Relaxed structures: ZrSn4S8Se2

The amount of Bi in ZrSn4S8Se2 was varied, by putting it in place of one Sn atom (site 4 of 4) in cells of 45 and 15 atoms. In each cell the atoms and the lattice relaxed.

Bi substituting for Sn (site 4 of 4) in ZrSn4S8Se2 (P3m1), 8.33% Bi, relaxed in PBE+D3(BJ) (VASP):
{"group": "P31m", "cell": {"a": 6.416, "c": 29.275}, "sites": [["Bi", "1a", 0, 0, 0.798], ["S", "3c", 0, 0.3323, 0.6481], ["S", "3c", 0, 0.3332, 0.4527], ["S", "3c", 0, 0.3334, 0.2478], ["S", "3c", 0, 0.334, 0.0541], ["S", "3c", 0, 0.6475, 0.7444], ["S", "3c", 0, 0.6658, 0.5479], ["S", "3c", 0, 0.6667, 0.1501], ["S", "3c", 0, 0.6676, 0.9539], ["Se", "3c", 0, 0.3543, 0.8546], ["Se", "3c", 0, 0.6666, 0.3467], ["Sn", "1a", 0, 0, 0.0043], ["Sn", "1a", 0, 0, 0.4024], ["Sn", "1a", 0, 0, 0.5977], ["Sn", "2b", "1/3", "2/3", 0.004], ["Sn", "2b", "1/3", "2/3", 0.4024], ["Sn", "2b", "1/3", "2/3", 0.5981], ["Sn", "2b", "1/3", "2/3", 0.7955], ["Zr", "1a", 0, 0, 0.1989], ["Zr", "2b", "1/3", "2/3", 0.1989]]}

Bi substituting for Sn (site 4 of 4) in ZrSn4S8Se2 (P3m1), 25% Bi, relaxed in PBE+D3(BJ) (VASP) (doubtful):
15
Lattice="3.7183 0 0 -1.8591 3.2201 0 0 0 29.1645" pbc="T T T"
Sn 0 0 0.121
S 0 2.147 1.582
S 1.859 1.073 4.381
Zr 0 0 5.802
S 0 2.147 7.226
Se 1.859 1.073 10.114
Sn 0 0 11.739
S 0 2.147 13.206
S 1.859 1.073 15.973
Sn 0 0 17.435
S 0 2.147 18.899
S 1.859 1.073 21.559
Bi 0 0 23.23
Se 0 2.147 25.068
S 1.859 1.073 27.817
